Monoclinic Li2LuMnSe4 from first principles

This crystal was modelled from Li2ScMnSe4 (P2/m) by replacing Sc by Lu.

Structure relaxed by r2SCAN in the program VASP. Relaxed separately: PBEsol (GPAW) and the machine-learned potential PET-OMat-S.

Computing times, on virtual CPUs of a shared Intel Xeon server
Method | k-points | One run
r2SCAN (VASP) | 6×10×6 | not given
r2SCAN (GPAW) | 6×10×6 | 10 min on 8 CPUs
PBEsol (GPAW) | 6×10×6 | 2.9 min on 8 CPUs
MGGAC (VASP) | 6×10×6 | not given
HSE06 (VASP) | 4×6×4 | not given
PET-OMat-S | n/a | under 1 s on 1 CPU
PBEsol+DMFT (w2dynamics) | 10×6×6 | not given
One run is the wall time to compute the 8-atom cell from scratch, at fixed geometry with those k-points, plus any analysis of its bands, orbitals and charges, which differs between methods. DMFT's k-points and times are for primitive cells, which can have fewer atoms, and one run covers its bands and all the iterations of its loop.

r2SCAN tends to overstate a metal's moments. The formation energy's elemental references include antiferromagnetic fcc Mn. The density of states is a broadened average over interpolated bands, and can be 20% or more from the value at the Fermi level itself. The spins were started parallel, and another order may lie lower.

data_Li2LuMnSe4
_symmetry_space_group_name_H-M 'P2/m'
_symmetry_Int_Tables_number 10
_cell_length_a 6.654
_cell_length_b 3.875
_cell_length_c 6.747
_cell_angle_alpha 90
_cell_angle_beta 108.98
_cell_angle_gamma 90
loop_
_atom_site_label
_atom_site_fract_x
_atom_site_fract_y
_atom_site_fract_z
Li1 0 0 0
Li2 0.5 0.5 0
Lu1 0.5 0 0.5
Mn1 0 0.5 0.5
Se1 0.2328 0 0.7403
Se2 0.2362 0.5 0.2546

Method | Formation energy (eV/atom) | Spin moment per atom (μB) | Volume per atom (Å³) | Density of states at E_F (states/eV per atom)
r2SCAN | −1.444 | 0.50 | 20.56 | 0.25
PBEsol | −1.147 | 0.50 | 19.80 | 0.23
PET-OMat-S | −1.187 | n/a | 20.70 | n/a

It has no band gap in r2SCAN, and the states at the Fermi level are mainly Se p and Mn d. OFR2 in the program VASP has no result, as it failed a test of convergence. Dynamical mean-field theory (PBEsol+DMFT in w2dynamics; U = 6 eV and J = 0.76 eV on Mn d; a static U of 3 eV on Se p; no 4f states) describes the paramagnet at 600 K. Such results depend on U and J, and some true Mott insulators stay metals. The paramagnet is a bad metal with frozen moments, and no quasiparticles at the Fermi level. It has unscreened d moments of up to 4.1 μB.

At 0 K, PET-OMat-S finds it unstable, with imaginary vibration at the zone centre (down to 35i cm⁻¹).